Relaxed structures: TlInNP

In TlInNP at 3 GPa, every In atom was replaced by Al, Ga or Au. Each began in the structure of TlInNP, and the atoms and the lattice relaxed at 3 GPa within its symmetry.

TlAlNP (R3m), at 3 GPa, relaxed in PBEsol:
{"group": "R3m", "cell": {"a": 3.049, "c": 24.634}, "sites": [["Al", "3a", 0, 0, 0.4894], ["N", "3a", 0, 0, 0.1361], ["P", "3a", 0, 0, 0.5897], ["Tl", "3a", 0, 0, 0.0348]]}

TlGaNP (R3m), at 3 GPa, relaxed in PBEsol:
{"group": "R3m", "cell": {"a": 3.092, "c": 24.498}, "sites": [["Ga", "3a", 0, 0, 0.4916], ["N", "3a", 0, 0, 0.1337], ["P", "3a", 0, 0, 0.59], ["Tl", "3a", 0, 0, 0.0348]]}

TlAuNP (R3m), at 3 GPa, relaxed in PBEsol:
{"group": "R3m", "cell": {"a": 3.551, "c": 20.478}, "sites": [["Au", "3a", 0, 0, 0.5065], ["N", "3a", 0, 0, 0.8711], ["P", "3a", 0, 0, 0.3933], ["Tl", "3a", 0, 0, 0.9791]]}
